Relaxed structures: Cd2PI

Biaxial strain was applied to Cd2PI in the (0001) plane. Positive strain is tensile. Indices refer to the conventional cell of the ordered crystal (R3m). The atoms and the rest of the lattice relaxed, so that the only stress is the imposed one.

Cd2PI (R3m), relaxed in PBEsol (GPAW):
{"group": "R3m", "cell": {"a": 4.34, "c": 22.611}, "sites": [["Cd", "3a", 0, 0, 0.5287], ["Cd", "3a", 0, 0, 0.9754], ["I", "3a", 0, 0, 0.3783], ["P", "3a", 0, 0, 0.8676]]}

Cd2PI (R3m), -1.5% biaxial strain in the (0001) plane, relaxed in PBEsol (GPAW):
{"group": "R3m", "cell": {"a": 4.275, "c": 22.829}, "sites": [["Cd", "3a", 0, 0, 0.0252], ["Cd", "3a", 0, 0, 0.4717], ["I", "3a", 0, 0, 0.6213], ["P", "3a", 0, 0, 0.1318]]}

Cd2PI (R3m), -0.75% biaxial strain in the (0001) plane, relaxed in PBEsol (GPAW):
{"group": "R3m", "cell": {"a": 4.308, "c": 22.719}, "sites": [["Cd", "3a", 0, 0, 0.5286], ["Cd", "3a", 0, 0, 0.9751], ["I", "3a", 0, 0, 0.3785], ["P", "3a", 0, 0, 0.8679]]}

Cd2PI (R3m), +0.75% biaxial strain in the (0001) plane, relaxed in PBEsol (GPAW):
{"group": "R3m", "cell": {"a": 4.373, "c": 22.504}, "sites": [["Cd", "3a", 0, 0, 0.5288], ["Cd", "3a", 0, 0, 0.9757], ["I", "3a", 0, 0, 0.3781], ["P", "3a", 0, 0, 0.8674]]}

Cd2PI (R3m), +1.5% biaxial strain in the (0001) plane, relaxed in PBEsol (GPAW):
{"group": "R3m", "cell": {"a": 4.405, "c": 22.396}, "sites": [["Cd", "3a", 0, 0, 0.5289], ["Cd", "3a", 0, 0, 0.976], ["I", "3a", 0, 0, 0.378], ["P", "3a", 0, 0, 0.8672]]}

Cd2PI (R3m), +1.5% biaxial strain in the (0001) plane, other dimensions held, relaxed in PBEsol (GPAW):
{"group": "R3m", "cell": {"a": 4.405, "c": 22.613}, "sites": [["Cd", "3a", 0, 0, 0.5293], ["Cd", "3a", 0, 0, 0.9757], ["I", "3a", 0, 0, 0.3773], ["P", "3a", 0, 0, 0.8678]]}
